Relaxed structures: HfZr2VN4

In HfZr2VN4, every Hf atom was replaced by Ti or Mo. Each began in the structure of HfZr2VN4, and the atoms and the lattice relaxed within its symmetry.

MoZr2VN4 (P4mm), held on the lattice of HfZr2VN4, spin-polarized, relaxed in PBE (VASP):
{"group": "P4mm", "cell": {"a": 3.192, "c": 8.969}, "sites": [["Mo", "1a", 0, 0, 0.4883], ["N", "1a", 0, 0, 0.2556], ["N", "1a", 0, 0, 0.7504], ["N", "1b", 0.5, 0.5, 0.0063], ["N", "1b", 0.5, 0.5, 0.4871], ["V", "1b", 0.5, 0.5, 0.2631], ["Zr", "1a", 0, 0, 0.0154], ["Zr", "1b", 0.5, 0.5, 0.7337]]}
